Relaxed structures: CdZnSe2

Biaxial strain was applied to CdZnSe2 in the (0001) plane. Positive strain is tensile. The atoms and the rest of the lattice relaxed, so that the only stress is the imposed one.

CdZnSe2 (P3m1), relaxed in PBEsol+D3(BJ) (GPAW):
{"group": "P3m1", "cell": {"a": 4.072, "c": 6.767}, "sites": [["Cd", "1c", "2/3", "1/3", 0.0079], ["Se", "1a", 0, 0, 0.855], ["Se", "1c", "2/3", "1/3", 0.3906], ["Zn", "1a", 0, 0, 0.4982]]}

CdZnSe2 (P3m1), relaxed in PBEsol+D3 (SIESTA):
{"group": "P3m1", "cell": {"a": 4.118, "c": 6.779}, "sites": [["Cd", "1c", "2/3", "1/3", 0.0062], ["Se", "1a", 0, 0, 0.8574], ["Se", "1c", "2/3", "1/3", 0.3908], ["Zn", "1a", 0, 0, 0.4973]]}

CdZnSe2 (P3m1), -1.2% biaxial strain in the (0001) plane, relaxed in PBEsol (VASP):
{"group": "P3m1", "cell": {"a": 4.079, "c": 6.899}, "sites": [["Cd", "1c", "2/3", "1/3", 0.0093], ["Se", "1a", 0, 0, 0.8531], ["Se", "1c", "2/3", "1/3", 0.3891], ["Zn", "1a", 0, 0, 0.5001]]}

CdZnSe2 (P3m1), -2.4% biaxial strain in the (0001) plane, relaxed in PBEsol (VASP):
{"group": "P3m1", "cell": {"a": 4.029, "c": 6.962}, "sites": [["Cd", "1c", "2/3", "1/3", 0.0118], ["Se", "1a", 0, 0, 0.8508], ["Se", "1c", "2/3", "1/3", 0.3873], ["Zn", "1a", 0, 0, 0.5018]]}

CdZnSe2 (P3m1), -3.6% biaxial strain in the (0001) plane, relaxed in PBEsol (VASP):
{"group": "P3m1", "cell": {"a": 3.98, "c": 7.024}, "sites": [["Cd", "1c", "2/3", "1/3", 0.0143], ["Se", "1a", 0, 0, 0.8484], ["Se", "1c", "2/3", "1/3", 0.3855], ["Zn", "1a", 0, 0, 0.5035]]}

CdZnSe2 (P3m1), -3.6% biaxial strain in the (0001) plane, relaxed in PBEsol+D3(BJ) (GPAW):
{"group": "P3m1", "cell": {"a": 3.926, "c": 6.958}, "sites": [["Cd", "1c", "2/3", "1/3", 0.0157], ["Se", "1a", 0, 0, 0.8477], ["Se", "1c", "2/3", "1/3", 0.3847], ["Zn", "1a", 0, 0, 0.5036]]}

CdZnSe2 (P3m1), -3.6% biaxial strain in the (0001) plane, relaxed in r2SCAN (GPAW):
{"group": "P3m1", "cell": {"a": 3.997, "c": 7.051}, "sites": [["Cd", "1c", "2/3", "1/3", 0.0142], ["Se", "1a", 0, 0, 0.8479], ["Se", "1c", "2/3", "1/3", 0.3859], ["Zn", "1a", 0, 0, 0.5036]]}

CdZnSe2 (P3m1), -3.6% biaxial strain in the (0001) plane, relaxed in PBEsol+D3 (SIESTA):
{"group": "P3m1", "cell": {"a": 3.969, "c": 6.999}, "sites": [["Cd", "1c", "2/3", "1/3", 0.0146], ["Se", "1a", 0, 0, 0.8496], ["Se", "1c", "2/3", "1/3", 0.3839], ["Zn", "1a", 0, 0, 0.5035]]}

CdZnSe2 (P3m1), -3.6% biaxial strain in the (0001) plane, other dimensions held, relaxed in PBEsol (VASP):
{"group": "P3m1", "cell": {"a": 3.98, "c": 6.838}, "sites": [["Cd", "1c", "2/3", "1/3", 0.0128], ["Se", "1a", 0, 0, 0.8501], ["Se", "1c", "2/3", "1/3", 0.3883], ["Zn", "1a", 0, 0, 0.5005]]}
